Relaxed structures: SnGe3Se8

In SnGe3Se8, one Ge atom in 6 (site 1 of 2) was replaced by Si, In or Bi. All runs used one cell of 24 atoms, in which the atoms and the lattice relaxed.

Si substituting for Ge (site 1 of 2) in SnGe3Se8 (P-4), 1 in 6, relaxed in PBEsol (GPAW):
24
Lattice="-5.8298 5.8252 0 -5.8297 -5.8251 0 5.8297 -0.0001 9.7618" pbc="T T T"
Ge -5.819 -5.805 0.02
Ge -5.841 -0.02 0.02
Se -4.41 -1.523 1.214
Se -7.302 1.476 1.16
Se -1.419 1.523 1.214
Se -4.358 4.349 1.16
Si -5.83 -2.912 2.36
Ge -5.83 2.913 2.359
Se -4.516 -4.383 3.508
Se -7.144 -1.442 3.508
Se -1.336 -1.381 3.576
Se -4.494 1.381 3.576
Sn -2.929 -2.899 4.86
Sn -2.9 2.899 4.86
Se -1.41 -4.468 6.177
Se 1.41 -1.357 6.177
Se -4.447 -1.34 6.188
Se -1.383 1.34 6.188
Ge -2.915 0 7.402
Ge 2.915 0 7.406
Se -1.483 -1.475 8.602
Se 1.465 1.445 8.621
Se -4.347 1.475 8.602
Se -1.465 4.38 8.621

In substituting for Ge (site 1 of 2) in SnGe3Se8 (P-4), 1 in 6, relaxed in PBEsol (GPAW):
24
Lattice="-5.6588 5.6779 0 -5.6601 -5.6792 0 5.6594 0.0006 10.2007" pbc="T T T"
Se -4.087 -1.272 1.136
Se -1.573 1.271 1.136
Se -7.136 1.452 1.212
Se -4.182 4.225 1.212
In -5.66 -2.84 2.454
Ge -5.659 2.839 2.472
Se -1.303 -1.317 3.747
Se -4.356 1.316 3.747
Se -4.219 -4.499 3.812
Se -7.101 -1.181 3.812
Sn -2.804 -2.886 5.117
Sn -2.856 2.886 5.117
Se -4.345 -1.295 6.424
Se -1.315 1.295 6.424
Se -1.271 -4.302 6.596
Se 1.27 -1.377 6.596
Ge -2.83 0 7.726
Ge 2.83 0 7.741
Se 1.392 1.532 8.88
Se -1.391 4.147 8.88
Se -1.422 -1.449 9.003
Se -4.238 1.448 9.003
Ge 0.027 0.055 10.179
Ge -0.026 5.624 10.179

Bi substituting for Ge (site 1 of 2) in SnGe3Se8 (P-4), 1 in 6, spin-polarized, relaxed in PBEsol (GPAW):
24
Lattice="-5.6025 5.8223 0 -5.697 -5.9143 0 5.6497 0.046 10.1699" pbc="T T T"
Se -3.876 -1.029 1.231
Se -1.774 0.983 1.231
Se -7.054 1.469 1.203
Se -4.199 4.307 1.203
Bi -5.673 -2.98 2.172
Ge -5.626 2.888 2.469
Se -4.316 -4.572 3.848
Se -7.031 -1.389 3.848
Se -1.352 -1.439 3.751
Se -4.298 1.393 3.751
Sn -2.812 -2.992 5.147
Sn -2.838 2.946 5.147
Se -1.29 -4.583 6.426
Se 1.243 -1.285 6.426
Se -4.283 -1.413 6.542
Se -1.367 1.367 6.542
Ge 2.825 0.023 7.616
Ge -2.825 -0.023 7.807
Se 1.443 1.619 8.722
Se -1.396 4.25 8.722
Se -1.3 -1.389 9.073
Se -4.35 1.343 9.073
Ge 0.154 0.202 10.128
Ge -0.107 5.666 10.128
